Relaxed structures: NaNbO3

Biaxial strain was applied to NaNbO3 in the (0001) plane. Positive strain is tensile. Indices refer to the conventional cell of the ordered crystal (R3m). The atoms and the rest of the lattice relaxed, so that the only stress is the imposed one.

NaNbO3 (R3m), unstable to distortion according to a learned potential, relaxed in r2SCAN+rVV10 (VASP):
{"group": "R3m", "cell": {"a": 5.571, "c": 6.886}, "sites": [["Na", "3a", 0, 0, 0.0117], ["Nb", "3a", 0, 0, 0.4927], ["O", "9b", 0.0053, 0.5026, 0.963]]}

NaNbO3 (R3m), +0.8% biaxial strain in the (0001) plane, relaxed in r2SCAN (VASP):
{"group": "R3m", "cell": {"a": 5.626, "c": 6.867}, "sites": [["Na", "3a", 0, 0, 0.9868], ["Nb", "3a", 0, 0, 0.5063], ["O", "9b", 0.1685, 0.3371, 0.3711]]}

NaNbO3 (R3m), +0.8% biaxial strain in the (0001) plane, relaxed in PBE (Quantum ESPRESSO):
{"group": "R3m", "cell": {"a": 5.679, "c": 6.926}, "sites": [["Na", "3a", 0, 0, 0.99], ["Nb", "3a", 0, 0, 0.5048], ["O", "9b", 0.1677, 0.3355, 0.3706]]}

NaNbO3 (R3m), +0.8% biaxial strain in the (0001) plane, relaxed in PBEsol (VASP):
{"group": "R3m", "cell": {"a": 5.62, "c": 6.827}, "sites": [["Na", "3a", 0, 0, 0.9938], ["Nb", "3a", 0, 0, 0.5074], ["O", "9b", 0.1685, 0.3369, 0.3684]]}

NaNbO3 (R3m), +1.6% biaxial strain in the (0001) plane, relaxed in r2SCAN (VASP):
{"group": "R3m", "cell": {"a": 5.671, "c": 6.82}, "sites": [["Na", "3a", 0, 0, 0.9889], ["Nb", "3a", 0, 0, 0.5056], ["O", "9b", 0.1679, 0.3359, 0.3707]]}

NaNbO3 (R3m), +1.6% biaxial strain in the (0001) plane, relaxed in PBE (Quantum ESPRESSO):
{"group": "R3m", "cell": {"a": 5.724, "c": 6.885}, "sites": [["Na", "3a", 0, 0, 0.9906], ["Nb", "3a", 0, 0, 0.504], ["O", "9b", 0.1671, 0.3343, 0.3706]]}

NaNbO3 (R3m), +1.6% biaxial strain in the (0001) plane, relaxed in PBEsol (VASP):
{"group": "R3m", "cell": {"a": 5.665, "c": 6.781}, "sites": [["Na", "3a", 0, 0, 0.9948], ["Nb", "3a", 0, 0, 0.5067], ["O", "9b", 0.1679, 0.3358, 0.3683]]}

NaNbO3 (R3m), +2.4% biaxial strain in the (0001) plane, relaxed in r2SCAN (VASP) (doubtful):
{"group": "R3m", "cell": {"a": 5.715, "c": 6.776}, "sites": [["Na", "3a", 0, 0, 0.9912], ["Nb", "3a", 0, 0, 0.5047], ["O", "9b", 0.1673, 0.3346, 0.3702]]}

NaNbO3 (R3m), +2.4% biaxial strain in the (0001) plane, relaxed in PBE (Quantum ESPRESSO):
{"group": "R3m", "cell": {"a": 5.769, "c": 6.849}, "sites": [["Na", "3a", 0, 0, 0.9911], ["Nb", "3a", 0, 0, 0.5031], ["O", "9b", 0.0004, 0.5002, 0.0374]]}

NaNbO3 (R3m), +2.4% biaxial strain in the (0001) plane, relaxed in PBEsol (VASP):
{"group": "R3m", "cell": {"a": 5.709, "c": 6.737}, "sites": [["Na", "3a", 0, 0, 0.9957], ["Nb", "3a", 0, 0, 0.506], ["O", "9b", 0.1673, 0.3347, 0.3683]]}

NaNbO3 (R3m), +2.4% biaxial strain in the (0001) plane, relaxed in r2SCAN+rVV10 (VASP):
{"group": "R3m", "cell": {"a": 5.704, "c": 6.75}, "sites": [["Na", "3a", 0, 0, 0.991], ["Nb", "3a", 0, 0, 0.5055], ["O", "9b", 0.1677, 0.3354, 0.37]]}

NaNbO3 (R3m), +2.4% biaxial strain in the (0001) plane, other dimensions held, relaxed in r2SCAN (VASP):
{"group": "R3m", "cell": {"a": 5.715, "c": 6.914}, "sites": [["Na", "3a", 0, 0, 0.9847], ["Nb", "3a", 0, 0, 0.5039], ["O", "9b", 0.167, 0.3341, 0.3726]]}

NaNbO3 (R3m), +2.4% biaxial strain in the (0001) plane, other dimensions held, relaxed in PBE (Quantum ESPRESSO):
{"group": "R3m", "cell": {"a": 5.769, "c": 6.971}, "sites": [["Na", "3a", 0, 0, 0.9858], ["Nb", "3a", 0, 0, 0.5025], ["O", "9b", 0.001, 0.5005, 0.0394]]}

NaNbO3 (R3m), +2.4% biaxial strain in the (0001) plane, other dimensions held, relaxed in PBEsol (VASP):
{"group": "R3m", "cell": {"a": 5.709, "c": 6.877}, "sites": [["Na", "3a", 0, 0, 0.9894], ["Nb", "3a", 0, 0, 0.5051], ["O", "9b", 0.1671, 0.3342, 0.3707]]}
